Relaxed structures: CsPbF3

Biaxial strain was applied to CsPbF3 in the (001) plane. Positive strain is tensile. The atoms and the rest of the lattice relaxed, so that the only stress is the imposed one.

CsPbF3 (Pm-3m), -1.5% biaxial strain in the (001) plane, relaxed in PBE (VASP):
{"group": "P4/mmm", "cell": {"a": 4.827, "c": 4.937}, "sites": [["Cs", "1a", 0, 0, 0], ["F", "1c", 0.5, 0.5, 0], ["F", "2e", 0, 0.5, 0.5], ["Pb", "1d", 0.5, 0.5, 0.5]]}

CsPbF3 (Pm-3m), -0.75% biaxial strain in the (001) plane, relaxed in PBE (VASP):
{"group": "P4/mmm", "cell": {"a": 4.864, "c": 4.918}, "sites": [["Cs", "1a", 0, 0, 0], ["F", "1c", 0.5, 0.5, 0], ["F", "2e", 0, 0.5, 0.5], ["Pb", "1d", 0.5, 0.5, 0.5]]}

CsPbF3 (Pm-3m), +0.75% biaxial strain in the (001) plane, relaxed in PBE (VASP):
{"group": "P4/mmm", "cell": {"a": 4.937, "c": 4.884}, "sites": [["Cs", "1a", 0, 0, 0], ["F", "1c", 0.5, 0.5, 0], ["F", "2e", 0, 0.5, 0.5], ["Pb", "1d", 0.5, 0.5, 0.5]]}

CsPbF3 (Pm-3m), +1.5% biaxial strain in the (001) plane, relaxed in PBE (VASP):
{"group": "P4/mmm", "cell": {"a": 4.974, "c": 4.868}, "sites": [["Cs", "1a", 0, 0, 0], ["F", "1c", 0.5, 0.5, 0], ["F", "2e", 0, 0.5, 0.5], ["Pb", "1d", 0.5, 0.5, 0.5]]}

CsPbF3 (Pm-3m), +1.5% biaxial strain in the (001) plane, other dimensions held, relaxed in PBE (VASP):
{"group": "P4/mmm", "cell": {"a": 4.974, "c": 4.9}, "sites": [["Cs", "1a", 0, 0, 0], ["F", "1c", 0.5, 0.5, 0], ["F", "2e", 0, 0.5, 0.5], ["Pb", "1d", 0.5, 0.5, 0.5]]}
